Relaxed structures: Ag2CuIn

In Ag2CuIn, every Ag atom was replaced by Pd or Au. Each began in the structure of Ag2CuIn, and the atoms and the lattice relaxed within its symmetry.

Ag2CuIn (P3m1), unstable to distortion according to a learned potential, relaxed in PBEsol (VASP):
{"group": "P3m1", "cell": {"a": 2.949, "c": 27.395}, "sites": [["Ag", "1a", 0, 0, 0.0178], ["Ag", "1a", 0, 0, 0.1659], ["Ag", "1a", 0, 0, 0.4722], ["Ag", "1a", 0, 0, 0.8516], ["Ag", "1b", "1/3", "2/3", 0.7685], ["Ag", "1c", "2/3", "1/3", 0.9344], ["Cu", "1b", "1/3", "2/3", 0.0916], ["Cu", "1b", "1/3", "2/3", 0.3972], ["Cu", "1c", "2/3", "1/3", 0.2406], ["In", "1a", 0, 0, 0.3189], ["In", "1a", 0, 0, 0.6769], ["In", "1c", "2/3", "1/3", 0.5645]]}

Pd2CuIn (P3m1), unstable to distortion according to a learned potential, relaxed in PBEsol (VASP):
{"group": "P3m1", "cell": {"a": 2.899, "c": 26.058}, "sites": [["Cu", "1b", "1/3", "2/3", 0.087], ["Cu", "1b", "1/3", "2/3", 0.4054], ["Cu", "1c", "2/3", "1/3", 0.2385], ["In", "1a", 0, 0, 0.322], ["In", "1a", 0, 0, 0.6802], ["In", "1c", "2/3", "1/3", 0.5673], ["Pd", "1a", 0, 0, 0.0122], ["Pd", "1a", 0, 0, 0.1627], ["Pd", "1a", 0, 0, 0.4818], ["Pd", "1a", 0, 0, 0.8484], ["Pd", "1b", "1/3", "2/3", 0.7644], ["Pd", "1c", "2/3", "1/3", 0.93]]}

Au2CuIn (P3m1), unstable to distortion according to a learned potential, relaxed in PBEsol (VASP):
{"group": "P3m1", "cell": {"a": 2.966, "c": 27.229}, "sites": [["Au", "1a", 0, 0, 0.0197], ["Au", "1a", 0, 0, 0.1665], ["Au", "1a", 0, 0, 0.4712], ["Au", "1a", 0, 0, 0.8516], ["Au", "1b", "1/3", "2/3", 0.7671], ["Au", "1c", "2/3", "1/3", 0.9352], ["Cu", "1b", "1/3", "2/3", 0.0926], ["Cu", "1b", "1/3", "2/3", 0.3968], ["Cu", "1c", "2/3", "1/3", 0.2405], ["In", "1a", 0, 0, 0.3187], ["In", "1a", 0, 0, 0.6767], ["In", "1c", "2/3", "1/3", 0.5633]]}

Pd2CuIn (P3m1), held on the lattice of Ag2CuIn, relaxed in PBEsol (VASP):
{"group": "P3m1", "cell": {"a": 2.95, "c": 27.388}, "sites": [["Cu", "1b", "1/3", "2/3", 0.0888], ["Cu", "1b", "1/3", "2/3", 0.3901], ["Cu", "1c", "2/3", "1/3", 0.2317], ["In", "1a", 0, 0, 0.3109], ["In", "1a", 0, 0, 0.7041], ["In", "1c", "2/3", "1/3", 0.5436], ["Pd", "1a", 0, 0, 0.0183], ["Pd", "1a", 0, 0, 0.1602], ["Pd", "1a", 0, 0, 0.4621], ["Pd", "1a", 0, 0, 0.8643], ["Pd", "1b", "1/3", "2/3", 0.7849], ["Pd", "1c", "2/3", "1/3", 0.9409]]}
